W3SnS3Se5 (P3m1)

This crystal was modelled from W3MoS3Se5 (P3m1; itself made from WSe2 by substitution) by replacing Mo by Sn.

Structure relaxed by PBE+D3(BJ) in the program VASP.

Computing times, on virtual CPUs of a shared server
Method | k-points | One run
PBE+D3(BJ) (VASP) | 12×12×1 | not given
rSCAN (GPAW) | 12×12×1 | 13 min on 8 CPUs
One run is the wall time to compute the 12-atom cell from scratch, at fixed geometry with those k-points, plus any analysis of its bands, orbitals and charges, which differs between methods.

The density of states is a broadened average over interpolated bands, and can be 20% or more from the value at the Fermi level itself. The formation energy's elemental references include the S8 molecule.

data_W3SnS3Se5
_symmetry_space_group_name_H-M 'P3m1'
_symmetry_Int_Tables_number 156
_cell_length_a 3.316
_cell_length_b 3.316
_cell_length_c 25.256
_cell_angle_alpha 90
_cell_angle_beta 90
_cell_angle_gamma 120
loop_
_atom_site_label
_atom_site_fract_x
_atom_site_fract_y
_atom_site_fract_z
S1 0 0 0.8148
S2 0.3333 0.6667 0.7007
S3 0.3333 0.6667 0.0588
Se1 0.3333 0.6667 0.5574
Se2 0 0 0.9411
Se3 0 0 0.305
Se4 0.3333 0.6667 0.1852
Se5 0 0 0.4375
Sn1 0 0 0.6355
W1 0.3333 0.6667 0.8744
W2 0 0 0.1184
W3 0.3333 0.6667 0.3712

Property | PBE+D3(BJ)
Formation energy (eV/atom) | −0.479
Volume per atom (Å³) | 20.04
Density of states within 0.4 eV of E_F (states/eV per atom) | 0.16

It has no band gap in PBE+D3(BJ). The tight-binding model GFN1-xTB disagrees on the volume per atom, giving 18.18 Å³.